Relaxed structures: Y2Ga4ScAlN8

A uniaxial stress strained Y2Ga4ScAlN8 along [001]. Positive strain is tensile. Indices refer to the conventional cell of the ordered crystal (Amm2). The atoms and the rest of the lattice relaxed, so that the only stress is the imposed one.

Y2Ga4ScAlN8 (Amm2), -1% uniaxial strain along [001], relaxed in HSE06 (VASP):
{"group": "Amm2", "cell": {"a": 6.85, "b": 6.768, "c": 9.007}, "sites": [["Al", "2a", 0, 0, 0.4935], ["Ga", "8f", 0.2339, 0.2452, 0.75], ["N", "4c", 0.218, 0, 0.364], ["N", "4c", 0.232, 0, 0.8659], ["N", "4d", 0, 0.2283, 0.6186], ["N", "4e", 0.5, 0.2472, 0.6543], ["Sc", "2a", 0, 0, 0.0058], ["Y", "2b", 0.5, 0, 0.0015], ["Y", "2b", 0.5, 0, 0.4936]]}

Y2Ga4ScAlN8 (Amm2), -1% uniaxial strain along [001], relaxed in PBEsol (VASP):
{"group": "Amm2", "cell": {"a": 6.836, "b": 6.759, "c": 8.992}, "sites": [["Al", "2a", 0, 0, 0.4937], ["Ga", "8f", 0.2341, 0.2457, 0.75], ["N", "4c", 0.2186, 0, 0.3639], ["N", "4c", 0.2313, 0, 0.8659], ["N", "4d", 0, 0.2286, 0.6186], ["N", "4e", 0.5, 0.247, 0.6541], ["Sc", "2a", 0, 0, 0.0065], ["Y", "2b", 0.5, 0, 0.0013], ["Y", "2b", 0.5, 0, 0.4936]]}

Y2Ga4ScAlN8 (Amm2), -1% uniaxial strain along [001], relaxed in r2SCAN (VASP):
{"group": "Amm2", "cell": {"a": 6.87, "b": 6.788, "c": 8.999}, "sites": [["Al", "2a", 0, 0, 0.4931], ["Ga", "8f", 0.2336, 0.2451, 0.7499], ["N", "4c", 0.2171, 0, 0.3636], ["N", "4c", 0.2312, 0, 0.866], ["N", "4d", 0, 0.227, 0.6182], ["N", "4e", 0.5, 0.2468, 0.6552], ["Sc", "2a", 0, 0, 0.007], ["Y", "2b", 0.5, 0, 0.0015], ["Y", "2b", 0.5, 0, 0.4928]]}

Y2Ga4ScAlN8 (Amm2), -2% uniaxial strain along [001], relaxed in HSE06 (VASP):
{"group": "Amm2", "cell": {"a": 6.878, "b": 6.793, "c": 8.916}, "sites": [["Al", "2a", 0, 0, 0.4927], ["Ga", "8f", 0.2335, 0.2443, 0.75], ["N", "4c", 0.2176, 0, 0.3628], ["N", "4c", 0.2315, 0, 0.8669], ["N", "4d", 0, 0.2272, 0.6183], ["N", "4e", 0.5, 0.2462, 0.6548], ["Sc", "2a", 0, 0, 0.0077], ["Y", "2b", 0.5, 0, 0.0019], ["Y", "2b", 0.5, 0, 0.492]]}

Y2Ga4ScAlN8 (Amm2), -2% uniaxial strain along [001], relaxed in PBEsol (VASP):
{"group": "Amm2", "cell": {"a": 6.863, "b": 6.785, "c": 8.902}, "sites": [["Al", "2a", 0, 0, 0.4929], ["Ga", "8f", 0.2337, 0.2448, 0.7499], ["N", "4c", 0.2182, 0, 0.3627], ["N", "4c", 0.2308, 0, 0.8669], ["N", "4d", 0, 0.2276, 0.6184], ["N", "4e", 0.5, 0.246, 0.6546], ["Sc", "2a", 0, 0, 0.0084], ["Y", "2b", 0.5, 0, 0.0018], ["Y", "2b", 0.5, 0, 0.4919]]}

Y2Ga4ScAlN8 (Amm2), -2% uniaxial strain along [001], relaxed in r2SCAN (VASP):
{"group": "Amm2", "cell": {"a": 6.897, "b": 6.813, "c": 8.909}, "sites": [["Al", "2a", 0, 0, 0.4923], ["Ga", "8f", 0.2333, 0.2441, 0.7499], ["N", "4c", 0.2167, 0, 0.3623], ["N", "4c", 0.2307, 0, 0.867], ["N", "4d", 0, 0.2259, 0.6179], ["N", "4e", 0.5, 0.2458, 0.6557], ["Sc", "2a", 0, 0, 0.0091], ["Y", "2b", 0.5, 0, 0.002], ["Y", "2b", 0.5, 0, 0.4911]]}

Y2Ga4ScAlN8 (Amm2), -3% uniaxial strain along [001], relaxed in HSE06 (VASP):
{"group": "Amm2", "cell": {"a": 6.904, "b": 6.819, "c": 8.825}, "sites": [["Al", "2a", 0, 0, 0.4918], ["Ga", "8f", 0.2331, 0.2431, 0.75], ["N", "4c", 0.2172, 0, 0.3613], ["N", "4c", 0.231, 0, 0.8681], ["N", "4d", 0, 0.226, 0.6181], ["N", "4e", 0.5, 0.2451, 0.6554], ["Sc", "2a", 0, 0, 0.01], ["Y", "2b", 0.5, 0, 0.0026], ["Y", "2b", 0.5, 0, 0.4901]]}

Y2Ga4ScAlN8 (Amm2), -3% uniaxial strain along [001], relaxed in PBEsol (VASP):
{"group": "Amm2", "cell": {"a": 6.889, "b": 6.812, "c": 8.811}, "sites": [["Al", "2a", 0, 0, 0.4919], ["Ga", "8f", 0.2334, 0.2435, 0.7499], ["N", "4c", 0.2179, 0, 0.3611], ["N", "4c", 0.2303, 0, 0.8682], ["N", "4d", 0, 0.2263, 0.6181], ["N", "4e", 0.5, 0.2447, 0.6552], ["Sc", "2a", 0, 0, 0.0108], ["Y", "2b", 0.5, 0, 0.0026], ["Y", "2b", 0.5, 0, 0.49]]}

Y2Ga4ScAlN8 (Amm2), -3% uniaxial strain along [001], relaxed in r2SCAN (VASP):
{"group": "Amm2", "cell": {"a": 6.922, "b": 6.841, "c": 8.818}, "sites": [["Al", "2a", 0, 0, 0.4913], ["Ga", "8f", 0.2329, 0.2428, 0.7499], ["N", "4c", 0.2163, 0, 0.3606], ["N", "4c", 0.2301, 0, 0.8683], ["N", "4d", 0, 0.2246, 0.6176], ["N", "4e", 0.5, 0.2445, 0.6563], ["Sc", "2a", 0, 0, 0.0116], ["Y", "2b", 0.5, 0, 0.0028], ["Y", "2b", 0.5, 0, 0.4891]]}

Y2Ga4ScAlN8 (Amm2), -3% uniaxial strain along [001], other dimensions held, relaxed in HSE06 (VASP):
{"group": "Amm2", "cell": {"a": 6.822, "b": 6.743, "c": 8.825}, "sites": [["Al", "2a", 0, 0, 0.4916], ["Ga", "8f", 0.2333, 0.2431, 0.7499], ["N", "4c", 0.2172, 0, 0.3608], ["N", "4c", 0.2309, 0, 0.8681], ["N", "4d", 0, 0.2256, 0.6182], ["N", "4e", 0.5, 0.2447, 0.6557], ["Sc", "2a", 0, 0, 0.0103], ["Y", "2b", 0.5, 0, 0.003], ["Y", "2b", 0.5, 0, 0.49]]}

Y2Ga4ScAlN8 (Amm2), -3% uniaxial strain along [001], other dimensions held, relaxed in PBEsol (VASP):
{"group": "Amm2", "cell": {"a": 6.808, "b": 6.734, "c": 8.811}, "sites": [["Al", "2a", 0, 0, 0.4917], ["Ga", "8f", 0.2336, 0.2435, 0.7498], ["N", "4c", 0.2178, 0, 0.3606], ["N", "4c", 0.2302, 0, 0.8682], ["N", "4d", 0, 0.2258, 0.6183], ["N", "4e", 0.5, 0.2444, 0.6555], ["Sc", "2a", 0, 0, 0.0111], ["Y", "2b", 0.5, 0, 0.003], ["Y", "2b", 0.5, 0, 0.4898]]}

Y2Ga4ScAlN8 (Amm2), -3% uniaxial strain along [001], other dimensions held, relaxed in r2SCAN (VASP):
{"group": "Amm2", "cell": {"a": 6.843, "b": 6.762, "c": 8.818}, "sites": [["Al", "2a", 0, 0, 0.4911], ["Ga", "8f", 0.233, 0.2429, 0.7498], ["N", "4c", 0.2163, 0, 0.3602], ["N", "4c", 0.2301, 0, 0.8683], ["N", "4d", 0, 0.2242, 0.6178], ["N", "4e", 0.5, 0.2442, 0.6566], ["Sc", "2a", 0, 0, 0.0118], ["Y", "2b", 0.5, 0, 0.0032], ["Y", "2b", 0.5, 0, 0.4889]]}
